Computed properties of Cs4RbAuO2Se (P4/mmm)

This crystal was modelled from Cs4RbCuO2Se (P4/mmm) by replacing Cu by Au.

How was it computed?
HSE06: hybrid DFT (VASP), gave the structure
r2SCAN: meta-GGA DFT (VASP), relaxed for itself
SevenNet-l3i5: machine-learned potential, relaxed for itself
PBEsol: plane-wave DFT (Quantum ESPRESSO), relaxed for itself

Computing times, on virtual CPUs of a shared AMD EPYC server
Method | k-points | One run
HSE06 (VASP) | 3×3×2 | not given
PBEsol (Quantum ESPRESSO) | 5×5×3 | 2 min on 6 CPUs
r2SCAN (VASP) | 5×5×3 | not given
HSEsol (VASP) | 3×3×2 | not given
SevenNet-l3i5 | n/a | under 1 s on 1 CPU
One run is the wall time to compute the 9-atom cell from scratch, at fixed geometry with those k-points, plus any analysis of its bands, orbitals and charges, which differs between methods. Semilocal runs correct the energies, forces and stresses of HSE06 (VASP) for a coarse k-mesh, and a single run's time leaves them out.

The HSE06 k-mesh is coarse, which can put its gap about 0.05 eV off.

Where are the atoms?
The crystal is tetragonal (P4/mmm). Its primitive cell in POSCAR format:
Cs4RbAuO2Se
1.0
5.9315 0 0
0 5.9315 0
0 0 9.4351
O Au Se Rb Cs
2 1 1 1 4
Direct
0 0 0.2877
0 0 0.7123
0 0 0.5
0.5 0.5 0
0 0 0
0 0.5 0.2549
0 0.5 0.7451
0.5 0 0.2549
0.5 0 0.7451

Cs has 2 O at 2.98 and 2 Se at 3.82 Å.

What is known of its stability?
At 0 K, SevenNet-l3i5 finds it unstable, with imaginary vibration at the zone centre (down to 28i cm⁻¹).

What does the calculation predict?
Property | HSE06 | r2SCAN | SevenNet-l3i5 | PBEsol
Band gap (eV) | 2.30 | 1.43 | n/a | n/a
Formation energy (eV/atom) | −1.041 | −1.191 | −1.029 | −1.059
Volume per atom (Å³) | 36.88 | 36.69 | 38.00 | 35.05
Bulk modulus (GPa) | n/a | n/a | 20 | n/a
Harmonic-mean electron mass (m_e) | n/a | 0.909 | n/a | n/a

In HSE06 the gap is nearly direct; the valence edge is mainly O p and Au d.